Computed properties of NaMgBi (R-3m)

NaMgBi was derived from NaMgAs (R-3m) by replacing As by Bi.

The geometry is from r2SCAN (VASP, 450 eV cutoff) under symmetry constraints. Values from PBEsol (VASP) follow a separate relaxation.

Computing times, on virtual CPUs of a shared AMD EPYC server
Method | k-points | One run
r2SCAN (VASP) | 6×6×6 | 2 min on 1 CPU
PBEsol (VASP) | 6×6×6 | 46 s on 1 CPU
r2SCAN+rVV10 (VASP) | 6×6×6 | 3.6 min on 1 CPU
r2SCANh (VASP) | 4×4×4 | 4.3 min on 12 CPUs
HSE06 (VASP) | 4×4×4 | 4.4 min on 12 CPUs
One run is the wall time to compute the 6-atom cell from scratch, at fixed geometry with those k-points, plus any analysis of its bands, orbitals and charges, which differs between methods. Semilocal runs correct the energies, forces and stresses of HSE06 (VASP) for a coarse k-mesh, and a single run's time leaves them out.

Spin-orbit coupling is left out of the properties listed below, though the crystal holds Bi. For the thermal conductivity, force constants were fitted to randomly displaced supercells, with k-meshes of their own, for the phonons' Boltzmann equation with three-phonon, four-phonon and isotope scattering. The crystal is perfect, ordered and at its 0 K volume, and conduction and scattering by electrons are left out. With r2SCAN or PBEsol, half of about 90 measured crystals came within a fifth and nine in ten within a factor of 2, not counting the softest and most anharmonic, for which no value is given. Where no program gave Born charges under r2SCAN, PBEsol's were used, which in eleven tests changed a value by up to 4%. A learned potential lacks long-range dipole forces, and is typically 10 to 25% from DFT.

The crystal is trigonal (R-3m). Its primitive cell in extended XYZ format, in Å:
6
Lattice="2.4691 4.2766 0 -2.4691 4.2766 0 0 -2.8511 8.4861" pbc="T T T"
Na 0 0 3.252
Na 0 5.702 5.234
Mg 0 2.851 1.017
Mg 0 2.851 7.469
Bi 0 0 6.554
Bi 0 5.702 1.933

At 0 K, PBEsol finds no imaginary vibration at the zone centre.

Band gap (eV): r2SCAN gives 0.75, PBEsol gives 0.17
Formation energy (eV/atom): r2SCAN gives −0.498, PBEsol gives −0.365
Volume per atom (Å³): r2SCAN gives 29.87, PBEsol gives 29.82
Mean lattice thermal conductivity at 300 K (W/(m K)): r2SCAN gives 3.66, PBEsol gives 3.11

In r2SCAN the gap is direct; the valence edge is mainly Bi p; the conduction edge is mainly Bi s and Mg s. The hybrid r2SCANh in the program VASP disagrees on the band gap, giving 1.11 eV.

A sample of this composition has been made, with a cell that fits P4/nmm (Yamada et al., 2021).